Relaxed structures from a DFT study of Ca on Zr's site in ZrO2 (Pca21)

They can include metastable forms and reference structures, such as a clean host or a free molecule. Learned potentials proposed many of the starting structures, and made any amorphous part.

A periodic cell (CaO64Zr31, charge -2), relaxed in r2SCAN:
96
Lattice="10.5722 0 0 5.2861 -10.1442 0 5.2861 0 -10.1948" pbc="T T T"
Ca 10.704 -8.936 -10.165
Zr 16.022 -3.894 -10.188
Zr 13.373 -1.181 -10.19
O 14.625 -9.954 -8.925
O 19.822 -10.033 -8.856
O 11.99 -5.267 -8.925
O 17.276 -5.27 -8.909
O 9.343 -4.88 -8.925
O 14.645 -4.894 -8.915
O 11.953 -0.21 -8.932
O 6.739 -0.257 -8.847
O 16.574 -7.97 -8.362
O 8.65 -7.274 -8.381
O 13.942 -7.277 -8.386
O 5.984 -2.9 -8.351
O 11.282 -2.894 -8.361
O 8.648 -2.211 -8.364
O 13.933 -2.25 -8.373
O 11.332 -7.926 -8.162
Zr 18.348 -8.989 -7.679
Zr 15.699 -6.264 -7.663
Zr 7.76 -3.892 -7.657
Zr 13.053 -3.91 -7.653
Zr 5.121 -1.168 -7.66
Zr 10.393 -1.188 -7.672
Zr 13.029 -8.97 -7.642
Zr 10.402 -6.26 -7.641
O 14.442 -9.969 -6.374
O 6.499 -5.265 -6.365
O 11.789 -5.268 -6.357
O 9.138 -4.881 -6.362
O 14.436 -4.89 -6.372
O 11.801 -0.2 -6.396
O 9.154 -9.945 -6.343
O 6.497 -0.199 -6.332
O 7.235 -7.958 -5.835
O 15.158 -7.261 -5.835
O 9.877 -7.243 -5.787
O 7.224 -2.883 -5.82
O 12.515 -2.892 -5.809
O 4.578 -2.192 -5.816
O 9.872 -2.192 -5.826
O 12.551 -7.993 -5.732
Zr 10.742 -8.954 -5.09
Zr 16.032 -8.968 -5.126
Zr 8.092 -6.265 -5.093
Zr 13.385 -6.261 -5.094
Zr 5.451 -3.889 -5.104
Zr 10.733 -3.885 -5.095
Zr 8.098 -1.183 -5.096
Zr 13.383 -1.181 -5.102
O 11.992 -0.173 -3.865
O 9.364 -9.965 -3.814
O 14.655 -9.948 -3.836
O 12 -5.257 -3.818
O 6.734 -5.235 -3.827
O 9.365 -4.883 -3.817
O 14.643 -4.882 -3.827
O 6.724 -0.193 -3.802
O 5.996 -7.938 -3.315
O 8.655 -7.266 -3.289
O 13.914 -7.257 -3.283
O 5.987 -2.873 -3.277
O 11.272 -2.875 -3.268
O 3.345 -2.179 -3.265
O 8.643 -2.201 -3.297
O 11.271 -7.964 -3.247
Zr 10.412 -6.258 -2.554
Zr 7.77 -3.879 -2.552
Zr 7.747 -8.965 -2.544
Zr 13.065 -8.965 -2.545
Zr 5.115 -6.262 -2.534
Zr 13.044 -3.873 -2.549
Zr 5.128 -1.171 -2.541
Zr 10.42 -1.153 -2.529
O 14.351 -10.06 -1.335
O 9.17 -9.919 -1.271
O 11.799 -5.262 -1.275
O 6.496 -5.22 -1.282
O 9.143 -4.883 -1.277
O 3.858 -4.784 -1.281
O 1.322 -0.292 -1.342
O 6.48 -0.177 -1.266
O 7.294 -7.884 -0.829
O 4.515 -7.122 -0.799
O 12.518 -7.972 -0.709
O 9.909 -7.226 -0.711
O 1.94 -2.907 -0.688
O 7.209 -2.872 -0.734
O 4.579 -2.156 -0.71
O 9.869 -2.209 -0.718
Zr 10.724 -8.956 -0.009
Zr 8.083 -6.266 -0.015
Zr 13.405 -6.247 -0.029
Zr 5.434 -3.876 -0.01
Zr 2.777 -1.15 -0.016

A periodic cell (CaO64Zr31), relaxed in r2SCAN:
96
Lattice="10.5722 0 0 5.2861 -10.1442 0 5.2861 0 -10.1948" pbc="T T T"
Zr 13.414 -6.124 -10.177
Zr 16.002 -3.834 -10.176
Zr 13.342 -1.175 -10.185
Ca 10.647 -9.136 -10.05
Zr 18.528 -6.191 -10.108
O 14.633 -9.959 -8.937
O 11.972 -5.271 -8.918
O 17.248 -5.244 -8.88
O 9.317 -4.882 -8.922
O 14.631 -4.895 -8.909
O 11.931 -0.192 -8.938
O 19.779 -10.087 -8.801
O 6.752 -0.282 -8.833
O 8.708 -7.323 -8.489
O 16.598 -7.916 -8.424
O 13.924 -7.283 -8.424
O 11.274 -2.897 -8.389
O 13.929 -2.284 -8.382
O 8.653 -2.206 -8.371
O 5.98 -2.909 -8.322
O 11.311 -7.972 -8.092
Zr 18.337 -8.999 -7.678
Zr 10.391 -1.197 -7.668
Zr 13.031 -8.969 -7.625
Zr 10.403 -6.269 -7.63
Zr 15.669 -6.274 -7.629
Zr 7.775 -3.864 -7.623
Zr 13.03 -3.899 -7.622
Zr 5.113 -1.195 -7.622
O 14.444 -9.976 -6.382
O 6.49 -5.265 -6.368
O 9.132 -4.902 -6.358
O 14.416 -4.902 -6.361
O 11.803 -0.206 -6.403
O 9.147 -9.946 -6.323
O 11.775 -5.282 -6.329
O 6.501 -0.206 -6.323
O 7.219 -7.948 -5.895
O 9.854 -7.25 -5.786
O 15.138 -7.264 -5.837
O 7.223 -2.878 -5.809
O 12.491 -2.894 -5.813
O 4.557 -2.192 -5.815
O 9.861 -2.207 -5.828
O 12.562 -8.003 -5.69
Zr 16.022 -8.975 -5.151
Zr 10.739 -8.957 -5.097
Zr 8.086 -6.284 -5.103
Zr 13.37 -6.261 -5.057
Zr 5.446 -3.877 -5.13
Zr 10.725 -3.886 -5.071
Zr 8.095 -1.169 -5.093
Zr 13.373 -1.198 -5.107
O 6.722 -5.221 -3.854
O 11.977 -0.185 -3.881
O 9.336 -9.959 -3.807
O 14.65 -9.932 -3.843
O 12.003 -5.262 -3.778
O 9.346 -4.887 -3.81
O 14.635 -4.83 -3.824
O 6.702 -0.194 -3.804
O 6.058 -7.929 -3.406
O 8.627 -7.27 -3.27
O 5.994 -2.857 -3.301
O 3.327 -2.187 -3.257
O 8.661 -2.169 -3.289
O 11.272 -7.944 -3.244
O 13.999 -7.249 -3.22
O 11.288 -2.887 -3.234
Zr 5.235 -6.2 -2.678
Zr 7.739 -9.024 -2.623
Zr 13.059 -8.956 -2.575
Zr 10.384 -6.255 -2.556
Zr 7.773 -3.839 -2.57
Zr 5.117 -1.182 -2.552
Zr 13.055 -3.896 -2.513
Zr 10.41 -1.147 -2.534
O 14.33 -10.037 -1.329
O 9.122 -9.898 -1.257
O 3.873 -5.109 -1.259
O 6.542 -5.12 -1.329
O 9.157 -4.816 -1.261
O 1.33 -0.259 -1.346
O 6.445 -0.149 -1.268
O 11.733 -5.264 -1.233
O 6.914 -7.691 -0.859
O 5.468 -7.259 -0.859
O 4.543 -2.225 -0.763
O 12.587 -7.928 -0.728
O 9.743 -7.275 -0.745
O 1.972 -2.953 -0.661
O 7.203 -2.836 -0.743
O 9.896 -2.145 -0.694
Zr 10.709 -8.956 -0.011
Zr 5.431 -3.889 -0.006
Zr 2.779 -1.16 -0.011

A periodic cell (CaO64Zr31, charge -1, atomic moments summing to 0.9 μB), relaxed in r2SCAN:
96
Lattice="10.5722 0 0 5.2861 -10.1442 0 5.2861 0 -10.1948" pbc="T T T"
Ca 10.705 -8.943 -10.162
Zr 16.022 -3.891 -10.187
Zr 13.375 -1.182 -10.19
O 14.625 -9.954 -8.922
O 19.82 -10.032 -8.854
O 11.988 -5.269 -8.922
O 17.276 -5.271 -8.908
O 9.34 -4.878 -8.927
O 14.642 -4.894 -8.914
O 11.95 -0.212 -8.932
O 6.739 -0.258 -8.848
O 16.576 -7.965 -8.364
O 8.656 -7.279 -8.388
O 13.941 -7.282 -8.389
O 5.987 -2.899 -8.351
O 11.284 -2.894 -8.361
O 13.937 -2.252 -8.375
O 8.651 -2.212 -8.364
O 11.335 -7.923 -8.152
Zr 18.348 -8.997 -7.675
Zr 15.702 -6.257 -7.658
Zr 7.759 -3.891 -7.654
Zr 5.12 -1.168 -7.657
Zr 10.395 -1.189 -7.668
Zr 13.034 -8.981 -7.637
Zr 10.402 -6.247 -7.636
Zr 13.052 -3.909 -7.649
O 14.445 -9.97 -6.372
O 6.501 -5.265 -6.365
O 11.792 -5.268 -6.355
O 9.14 -4.881 -6.363
O 14.438 -4.89 -6.373
O 11.803 -0.201 -6.395
O 9.156 -9.945 -6.342
O 6.5 -0.2 -6.334
O 7.232 -7.955 -5.836
O 15.155 -7.263 -5.835
O 9.875 -7.244 -5.788
O 7.223 -2.883 -5.819
O 12.513 -2.892 -5.807
O 4.577 -2.192 -5.817
O 9.87 -2.193 -5.826
O 12.55 -7.992 -5.728
Zr 10.739 -8.957 -5.091
Zr 16.03 -8.97 -5.128
Zr 8.089 -6.261 -5.094
Zr 13.383 -6.255 -5.095
Zr 5.451 -3.888 -5.104
Zr 10.732 -3.883 -5.093
Zr 8.098 -1.186 -5.095
Zr 13.384 -1.184 -5.102
O 11.989 -0.175 -3.865
O 9.362 -9.963 -3.813
O 14.652 -9.944 -3.836
O 11.998 -5.259 -3.815
O 6.731 -5.238 -3.825
O 9.361 -4.88 -3.818
O 14.64 -4.88 -3.827
O 6.72 -0.195 -3.804
O 6.002 -7.935 -3.315
O 8.659 -7.268 -3.293
O 13.92 -7.259 -3.282
O 5.989 -2.873 -3.276
O 11.273 -2.875 -3.265
O 3.348 -2.181 -3.267
O 8.644 -2.201 -3.296
O 11.272 -7.962 -3.245
Zr 7.753 -8.975 -2.552
Zr 13.066 -8.973 -2.552
Zr 10.413 -6.25 -2.559
Zr 7.769 -3.88 -2.554
Zr 13.043 -3.872 -2.551
Zr 5.12 -6.251 -2.547
Zr 5.128 -1.172 -2.542
Zr 10.419 -1.154 -2.529
O 14.351 -10.055 -1.334
O 9.17 -9.918 -1.269
O 11.796 -5.263 -1.273
O 6.494 -5.226 -1.278
O 9.145 -4.881 -1.277
O 3.862 -4.787 -1.282
O 1.324 -0.29 -1.343
O 6.484 -0.178 -1.267
O 7.294 -7.876 -0.833
O 4.507 -7.136 -0.807
O 12.51 -7.958 -0.715
O 9.9 -7.238 -0.715
O 1.937 -2.905 -0.69
O 7.206 -2.873 -0.734
O 4.577 -2.156 -0.711
O 9.868 -2.206 -0.717
Zr 10.725 -8.97 -0.007
Zr 8.086 -6.249 -0.013
Zr 13.399 -6.232 -0.028
Zr 5.435 -3.873 -0.009
Zr 2.779 -1.153 -0.014

A periodic cell (CaO64Zr31), relaxed in r2SCAN:
96
Lattice="10.5722 0 0 5.2861 -10.1442 0 5.2861 0 -10.1948" pbc="T T T"
Zr 16.057 -9.108 -10.181
Ca 10.645 -8.957 -10.153
Zr 10.68 -3.853 -10.18
Zr 16.047 -3.869 -10.189
Zr 13.381 -1.211 -10.188
Zr 13.332 -6 -10.025
O 19.796 -10.034 -8.852
O 14.589 -9.935 -8.922
O 17.266 -5.26 -8.901
O 9.324 -4.888 -8.918
O 14.642 -4.842 -8.895
O 6.719 -0.227 -8.858
O 11.928 -0.222 -8.929
O 11.953 -5.154 -8.836
O 16.557 -7.966 -8.4
O 8.65 -7.294 -8.412
O 5.981 -2.884 -8.361
O 8.625 -2.199 -8.373
O 11.401 -7.819 -8.319
O 13.945 -7.2 -8.342
O 11.25 -2.852 -8.332
O 13.916 -2.219 -8.342
Zr 18.333 -8.983 -7.665
Zr 13.018 -8.935 -7.651
Zr 5.122 -1.157 -7.658
Zr 15.71 -6.27 -7.631
Zr 10.383 -6.25 -7.628
Zr 7.743 -3.874 -7.641
Zr 13.031 -3.824 -7.563
Zr 10.354 -1.179 -7.638
O 14.425 -9.939 -6.357
O 9.118 -4.865 -6.35
O 14.427 -4.879 -6.36
O 11.784 -0.187 -6.393
O 9.151 -9.934 -6.349
O 6.489 -5.251 -6.349
O 11.761 -5.247 -6.326
O 6.491 -0.17 -6.344
O 7.207 -7.954 -5.83
O 12.511 -7.958 -5.783
O 9.851 -7.251 -5.84
O 15.161 -7.249 -5.805
O 7.202 -2.864 -5.807
O 12.483 -2.883 -5.767
O 4.564 -2.199 -5.82
O 9.845 -2.176 -5.815
Zr 16.011 -8.963 -5.105
Zr 10.739 -8.935 -5.107
Zr 8.067 -6.26 -5.101
Zr 13.368 -6.248 -5.109
Zr 5.441 -3.891 -5.09
Zr 10.695 -3.867 -5.083
Zr 8.083 -1.171 -5.084
Zr 13.389 -1.18 -5.131
O 11.985 -0.206 -3.884
O 9.357 -9.984 -3.845
O 14.653 -9.952 -3.816
O 6.716 -5.255 -3.799
O 11.966 -5.265 -3.806
O 9.341 -4.885 -3.814
O 14.608 -4.874 -3.824
O 6.71 -0.179 -3.799
O 8.693 -7.294 -3.36
O 11.261 -7.949 -3.271
O 13.915 -7.278 -3.319
O 3.343 -2.182 -3.273
O 8.632 -2.208 -3.272
O 6.052 -7.957 -3.213
O 5.987 -2.911 -3.24
O 11.247 -2.879 -3.24
Zr 7.836 -9.047 -2.677
Zr 5.08 -6.258 -2.553
Zr 10.404 -6.227 -2.624
Zr 13.03 -3.864 -2.559
Zr 5.132 -1.205 -2.555
Zr 13.051 -8.96 -2.544
Zr 7.76 -3.887 -2.54
Zr 10.419 -1.14 -2.511
O 9.211 -9.993 -1.312
O 14.336 -10.043 -1.319
O 11.753 -5.291 -1.261
O 9.164 -4.909 -1.254
O 3.837 -4.794 -1.273
O 6.515 -0.248 -1.263
O 1.352 -0.149 -1.349
O 6.483 -5.314 -1.205
O 12.323 -7.909 -0.757
O 8.057 -7.817 -0.834
O 9.519 -7.459 -0.773
O 4.454 -7.169 -0.841
O 7.23 -2.95 -0.686
O 1.927 -2.879 -0.717
O 4.581 -2.158 -0.698
O 9.88 -2.178 -0.697
Zr 13.385 -6.248 -0.024
Zr 2.761 -1.143 -0.014

A periodic cell (CaO128Zr63, charge -2), relaxed in r2SCAN:
192
Lattice="0 10.1442 10.1948 0 10.1442 -10.1948 -10.5722 10.1442 0" pbc="T T T"
O -1.331 10.255 -8.853
O -3.876 15.041 -8.912
O -6.506 15.402 -8.924
O -9.114 20.036 -8.849
O -1.928 13.023 -8.378
O -7.202 18.079 -8.36
Zr -0.169 8.978 -7.662
Zr -2.799 11.307 -7.673
Zr -5.444 14.036 -7.661
Zr -8.095 16.406 -7.653
O -4.071 15.029 -6.368
O -6.712 15.403 -6.372
O -1.419 10.349 -6.341
O -9.36 20.09 -6.333
O -0.713 7.956 -5.812
O -3.342 12.333 -5.815
O -5.985 13.025 -5.838
O -0.702 13.058 -5.764
O -8.631 17.403 -5.813
O -3.356 17.41 -5.827
O -5.996 18.101 -5.814
O -8.591 22.441 -5.712
Zr -2.474 8.964 -5.101
Zr -5.119 11.333 -5.107
Zr -7.762 14.031 -5.101
Zr -2.486 14.032 -5.094
Zr -10.411 16.401 -5.104
Zr -5.125 16.404 -5.105
Zr -7.774 19.109 -5.098
Zr -10.404 21.483 -5.097
O -1.226 5.264 -3.832
O -3.855 9.963 -3.824
O -6.495 10.322 -3.831
O -1.212 10.341 -3.809
O -3.859 15.039 -3.82
O -9.127 15.051 -3.832
O -6.497 15.414 -3.822
O -1.214 15.405 -3.815
O -9.148 20.101 -3.803
O -3.86 20.1 -3.82
O -6.506 20.485 -3.817
O -9.146 25.18 -3.807
O -1.939 7.972 -3.264
O -4.569 12.338 -3.278
O -7.189 13.021 -3.311
O -1.944 13.04 -3.252
O -9.872 17.416 -3.276
O -4.583 17.413 -3.275
O -7.23 18.11 -3.266
O -1.929 18.079 -3.307
O -9.878 22.475 -3.238
O -7.228 23.191 -3.245
Zr -2.815 6.27 -2.569
Zr -5.449 8.973 -2.552
Zr -2.802 11.33 -2.555
Zr -5.447 14.034 -2.56
Zr -8.095 16.403 -2.556
Zr -2.803 16.409 -2.553
Zr -5.455 19.109 -2.553
Zr -8.096 21.482 -2.554
Zr -0.181 3.883 -2.541
Zr -0.159 8.969 -2.548
Zr -8.106 11.328 -2.546
Zr -0.164 14.042 -2.548
O -1.439 5.374 -1.28
O -4.059 9.963 -1.277
O -1.425 10.346 -1.27
O -6.67 10.366 -1.273
O -4.066 15.031 -1.275
O -9.364 15.074 -1.286
O -6.713 15.411 -1.279
O -1.429 15.406 -1.272
O -9.359 20.113 -1.27
O -4.114 20.112 -1.271
O -1.514 20.375 -1.336
O -6.73 20.479 -1.272
O -9.359 25.167 -1.265
O -0.788 3.03 -0.809
O -8.564 12.412 -0.834
O -3.369 7.286 -0.733
O -6.002 7.961 -0.738
O -0.698 7.993 -0.703
O -3.339 12.329 -0.721
O -0.706 13.035 -0.717
O -5.945 13.061 -0.714
O -8.647 17.424 -0.73
O -3.362 17.403 -0.734
O -6.003 18.1 -0.721
O -0.701 18.084 -0.718
O -8.635 22.479 -0.713
O -3.367 22.476 -0.725
O -5.997 23.18 -0.725
O -8.615 27.508 -0.678
Zr -2.463 3.903 -0.028
Zr -5.13 6.268 -0.004
Zr -7.788 8.991 -0.015
Zr -2.484 8.969 -0.009
Zr -5.127 11.335 -0.009
Ca -10.441 11.353 0.026
Zr -7.774 14.026 -0.018
Zr -2.484 14.035 -0.009
Zr -10.424 16.406 -0.012
Zr -5.126 16.399 -0.01
Zr -7.776 19.109 -0.007
Zr -2.49 19.109 0.005
Zr -10.415 21.477 -0.008
Zr -5.137 21.478 -0.006
Zr -7.768 24.185 -0.009
Zr -10.409 26.548 0.01
O -1.234 5.277 1.273
O -3.863 9.96 1.274
O -6.5 10.328 1.272
O -1.222 10.339 1.274
O -9.158 15.028 1.272
O -3.868 15.023 1.271
O -6.504 15.421 1.284
O -1.219 15.382 1.273
O -9.157 20.1 1.268
O -3.911 20.084 1.269
O -6.523 20.482 1.276
O -9.143 25.159 1.284
O -4.575 7.272 1.818
O -1.943 7.96 1.822
O -4.579 12.333 1.831
O -7.209 13.02 1.809
O -1.94 13.022 1.82
O -9.867 17.406 1.829
O -4.587 17.401 1.826
O -1.925 18.036 1.815
O -7.233 18.102 1.826
O -9.868 22.475 1.82
O -4.578 22.475 1.824
O -7.218 23.17 1.815
O -9.876 27.527 1.849
O -9.823 12.356 2.059
Zr -2.811 6.254 2.538
Zr -5.458 8.963 2.542
Zr -0.168 8.961 2.534
Zr -2.811 11.328 2.542
Zr -5.462 14.03 2.537
Zr -0.161 14.032 2.541
Zr -8.099 16.394 2.542
Zr -2.809 16.388 2.543
Zr -5.458 19.105 2.535
Zr -8.094 21.473 2.533
Zr -0.172 3.889 2.561
Zr -8.113 11.322 2.557
O -1.436 5.271 3.836
O -4.072 9.957 3.825
O -6.708 10.325 3.832
O -1.43 10.327 3.816
O -9.352 15.032 3.84
O -4.08 15.025 3.825
O -6.718 15.405 3.826
O -1.428 15.402 3.819
O -9.356 20.104 3.803
O -4.066 20.097 3.821
O -6.712 20.48 3.821
O -9.363 25.172 3.828
O -8.636 22.488 4.346
O -0.705 7.954 4.36
O -3.357 12.331 4.367
O -5.992 13.033 4.376
O -0.718 13.025 4.352
O -8.639 17.41 4.375
O -3.35 17.405 4.378
O -5.996 18.099 4.366
Zr -2.477 8.959 5.093
Zr -5.128 11.328 5.089
Zr -7.768 14.036 5.109
Zr -2.485 14.032 5.085
Zr -10.41 16.409 5.107
Zr -5.13 16.402 5.086
Zr -7.771 19.112 5.09
Zr -10.41 21.473 5.078
O -9.156 20.12 6.329
O -1.212 10.337 6.355
O -3.867 15.032 6.368
O -6.502 15.411 6.376
O -4.597 12.337 6.915
O -1.953 13.019 6.881
O -9.864 17.41 6.934
O -4.589 17.418 6.91
O -7.227 18.104 6.919
O -9.861 22.497 6.877
Zr -2.805 11.323 7.647
Zr -5.446 14.038 7.642
Zr -0.152 8.989 7.664
Zr -8.096 16.415 7.658
O -4.069 15.044 8.917
O -6.707 15.407 8.921
O -9.239 19.991 8.851

A periodic cell (CaO128Zr63), relaxed in r2SCAN:
192
Lattice="0 10.1442 10.1948 0 10.1442 -10.1948 -10.5722 10.1442 0" pbc="T T T"
O -3.881 15.06 -8.882
O -6.493 15.397 -8.911
O -1.361 10.191 -8.789
O -9.097 20.007 -8.822
O -1.854 12.97 -8.478
O -7.181 18.063 -8.387
Zr -2.794 11.294 -7.656
Zr -8.082 16.401 -7.655
Zr -0.163 8.935 -7.616
Zr -5.455 14.034 -7.637
O -4.075 15.041 -6.36
O -6.713 15.396 -6.361
O -1.424 10.346 -6.31
O -9.356 20.096 -6.321
O -0.72 7.96 -5.801
O -3.354 12.346 -5.839
O -5.989 13.021 -5.833
O -0.716 13.052 -5.783
O -8.626 17.419 -5.826
O -3.349 17.414 -5.808
O -5.996 18.102 -5.816
O -8.587 22.448 -5.703
Zr -2.483 8.96 -5.077
Zr -5.111 11.331 -5.108
Zr -7.758 14.011 -5.115
Zr -2.492 14.034 -5.089
Zr -10.393 16.421 -5.134
Zr -5.13 16.41 -5.094
Zr -7.769 19.129 -5.096
Zr -10.407 21.484 -5.091
O -9.119 15.064 -3.857
O -1.207 5.317 -3.826
O -3.868 9.968 -3.817
O -6.517 10.335 -3.834
O -1.216 10.337 -3.793
O -3.87 15.034 -3.813
O -6.504 15.41 -3.814
O -1.222 15.4 -3.813
O -9.147 20.11 -3.8
O -3.851 20.101 -3.821
O -6.494 20.509 -3.818
O -9.145 25.182 -3.807
O -4.579 12.341 -3.283
O -7.211 13.018 -3.294
O -1.952 13.032 -3.257
O -9.846 17.43 -3.3
O -4.584 17.415 -3.263
O -1.923 18.08 -3.298
O -7.21 18.152 -3.262
O -1.944 7.958 -3.249
O -9.878 22.482 -3.237
O -7.212 23.199 -3.233
Zr -0.041 3.948 -2.685
Zr -5.449 8.964 -2.562
Zr -0.159 8.966 -2.554
Zr -8.113 11.268 -2.632
Zr -5.461 14.031 -2.561
Zr -2.806 16.401 -2.561
Zr -8.069 16.455 -2.565
Zr -8.095 21.488 -2.556
Zr -2.782 6.244 -2.519
Zr -2.808 11.332 -2.54
Zr -0.168 14.039 -2.543
Zr -5.436 19.134 -2.55
O -1.4 5.039 -1.261
O -4.077 9.952 -1.267
O -1.437 10.322 -1.257
O -6.711 10.402 -1.273
O -4.076 15.011 -1.262
O -9.299 15.183 -1.335
O -1.434 15.409 -1.266
O -6.67 15.465 -1.27
O -9.368 20.115 -1.269
O -4.091 20.147 -1.268
O -1.504 20.377 -1.32
O -6.717 20.5 -1.274
O -9.363 25.17 -1.264
O -8.947 12.622 -0.865
O -10.38 13.059 -0.854
O -0.734 7.901 -0.756
O -3.329 7.234 -0.695
O -5.988 7.986 -0.742
O -3.399 12.348 -0.728
O -6.128 13.008 -0.747
O -0.73 13.019 -0.727
O -3.352 17.4 -0.74
O -8.632 17.46 -0.718
O -5.978 18.132 -0.708
O -0.688 18.099 -0.702
O -8.628 22.482 -0.709
O -3.201 22.503 -0.731
O -5.948 23.187 -0.714
O -8.621 27.524 -0.687
Zr -5.158 6.3 0.01
Zr -7.787 8.989 -0.011
Zr -2.492 8.965 -0.002
Zr -5.143 11.331 -0.004
Zr -2.487 14.036 -0.003
Zr -7.718 14.176 0.019
Zr -10.405 16.398 -0.004
Zr -5.097 16.429 -0.011
Zr -7.761 19.132 -0.01
Zr -2.493 19.093 0.016
Zr -10.414 21.478 -0.007
Zr -5.111 21.482 -0.002
Zr -7.76 24.182 -0.006
Zr -10.412 26.541 0.015
Zr -2.593 3.956 0.091
Ca -10.49 11.164 0.146
O -1.246 5.276 1.276
O -3.867 9.967 1.27
O -6.503 10.33 1.276
O -1.218 10.327 1.268
O -9.158 15.038 1.276
O -3.874 15.021 1.286
O -6.515 15.442 1.28
O -1.214 15.365 1.275
O -9.149 20.102 1.264
O -3.907 20.093 1.278
O -6.495 20.501 1.269
O -9.132 25.155 1.278
O -4.563 7.281 1.828
O -1.935 7.972 1.825
O -4.587 12.338 1.83
O -7.217 13.036 1.778
O -1.937 13.012 1.82
O -9.866 17.405 1.816
O -4.579 17.403 1.828
O -1.917 17.994 1.811
O -7.231 18.124 1.848
O -9.865 22.47 1.821
O -4.518 22.524 1.784
O -7.201 23.167 1.818
O -9.872 27.506 1.866
O -9.821 12.332 2.084
Zr -5.458 8.968 2.548
Zr -0.157 8.965 2.532
Zr -2.808 11.327 2.541
Zr -0.153 14.027 2.542
Zr -5.447 19.106 2.534
Zr -8.084 21.468 2.522
Zr -0.158 3.88 2.569
Zr -2.794 6.294 2.576
Zr -8.103 11.335 2.576
Zr -5.457 14.031 2.555
Zr -8.097 16.419 2.567
Zr -2.806 16.372 2.558
O -1.435 5.26 3.838
O -4.061 9.961 3.826
O -6.698 10.328 3.835
O -1.417 10.331 3.811
O -9.349 15.033 3.841
O -6.709 15.409 3.828
O -1.422 15.393 3.83
O -9.338 20.09 3.795
O -4.058 20.099 3.825
O -6.696 20.478 3.815
O -9.351 25.168 3.821
O -4.072 15.01 3.855
O -8.625 22.477 4.319
O -0.705 7.947 4.353
O -3.332 12.334 4.384
O -5.99 13.028 4.369
O -0.702 13.037 4.371
O -8.641 17.404 4.377
O -3.347 17.403 4.384
O -5.982 18.096 4.379
Zr -10.403 21.464 5.048
Zr -2.464 8.967 5.097
Zr -5.112 11.333 5.093
Zr -7.761 14.041 5.117
Zr -2.467 14.028 5.114
Zr -10.418 16.402 5.112
Zr -5.109 16.401 5.106
Zr -7.752 19.097 5.066
O -9.149 20.101 6.313
O -1.196 10.336 6.357
O -3.832 15.034 6.408
O -6.489 15.413 6.382
O -9.796 22.501 6.794
O -4.548 12.356 6.92
O -1.844 13.027 6.943
O -9.865 17.409 6.935
O -4.555 17.408 6.943
O -7.216 18.105 6.916
Zr -2.77 11.326 7.626
Zr -5.437 14.042 7.649
Zr -0.155 8.977 7.671
Zr -8.098 16.413 7.659
O -9.236 20.047 8.844
O -6.716 15.415 8.932
O -4.097 15.057 8.958

A periodic cell (CaO64Zr31), relaxed in r2SCAN:
96
Lattice="10.5722 0 0 5.2861 -10.1442 0 5.2861 0 -10.1948" pbc="T T T"
Zr 13.325 -1.217 -10.186
Zr 13.468 -6.104 -10.06
O 12.31 -7.89 -9.72
O 11.927 -0.191 -8.957
O 19.768 -10.049 -8.86
O 14.613 -9.924 -8.948
O 17.292 -5.252 -8.906
O 11.97 -5.216 -8.873
O 14.648 -4.852 -8.913
O 9.336 -4.839 -8.925
O 6.69 -0.278 -8.886
O 11.443 -7.832 -8.504
O 16.599 -7.943 -8.392
O 8.716 -7.283 -8.41
O 5.982 -2.906 -8.356
O 11.283 -2.865 -8.396
O 8.633 -2.168 -8.367
O 13.916 -2.235 -8.357
O 14 -7.151 -8.155
Zr 13.102 -8.984 -7.713
Zr 18.341 -8.983 -7.684
Zr 7.748 -3.848 -7.655
Zr 5.127 -1.166 -7.683
Zr 10.401 -1.185 -7.688
Zr 15.761 -6.25 -7.611
Zr 10.356 -6.13 -7.639
Zr 13.048 -3.869 -7.602
O 9.183 -9.939 -6.372
O 14.461 -9.93 -6.394
O 9.151 -4.869 -6.369
O 14.458 -4.863 -6.359
O 6.53 -0.163 -6.393
O 11.814 -0.194 -6.426
O 6.541 -5.251 -6.338
O 11.77 -5.242 -6.345
O 12.503 -7.95 -5.867
O 9.876 -7.268 -5.894
O 7.247 -7.978 -5.805
O 7.223 -2.869 -5.817
O 12.504 -2.895 -5.799
O 4.599 -2.191 -5.826
O 9.881 -2.183 -5.846
O 15.227 -7.225 -5.74
Zr 13.414 -1.203 -5.167
Zr 10.765 -8.953 -5.137
Zr 16.028 -8.975 -5.12
Zr 8.096 -6.281 -5.093
Zr 13.388 -6.266 -5.132
Zr 5.455 -3.894 -5.092
Zr 10.725 -3.872 -5.065
Zr 8.111 -1.18 -5.12
O 9.363 -9.988 -3.861
O 11.995 -0.235 -3.924
O 14.665 -9.974 -3.847
O 6.729 -5.266 -3.818
O 12.004 -5.278 -3.818
O 9.371 -4.944 -3.821
O 14.633 -4.884 -3.826
O 6.722 -0.201 -3.836
O 11.254 -7.967 -3.293
O 8.638 -7.301 -3.272
O 13.919 -7.295 -3.343
O 8.662 -2.251 -3.331
O 3.345 -2.184 -3.288
O 6.045 -8.004 -3.191
O 5.994 -2.909 -3.246
O 11.267 -2.903 -3.246
Zr 7.81 -9.106 -2.72
Zr 13.039 -8.97 -2.573
Zr 5.099 -6.283 -2.561
Zr 7.783 -3.921 -2.564
Zr 13.06 -3.89 -2.573
Zr 5.131 -1.211 -2.555
Zr 10.407 -6.276 -2.54
Zr 10.403 -1.188 -2.538
O 14.272 -10.119 -1.376
O 1.334 -0.18 -1.398
O 9.133 -9.903 -1.3
O 11.809 -5.283 -1.269
O 3.889 -4.794 -1.284
O 9.212 -4.836 -1.273
O 6.444 -0.188 -1.285
O 6.569 -5.357 -1.243
O 4.465 -7.163 -0.858
O 12.431 -7.93 -0.766
O 9.668 -7.308 -0.712
O 1.944 -2.879 -0.727
O 7.222 -2.931 -0.748
O 9.892 -2.161 -0.687
O 4.584 -2.15 -0.711
Ca 5.237 -9.062 -0.086
Zr 10.731 -8.967 -0.031
Zr 13.407 -6.25 -0.037
Zr 5.45 -3.878 -0.039
Zr 10.78 -3.865 -0.015
Zr 2.761 -1.141 -0.03
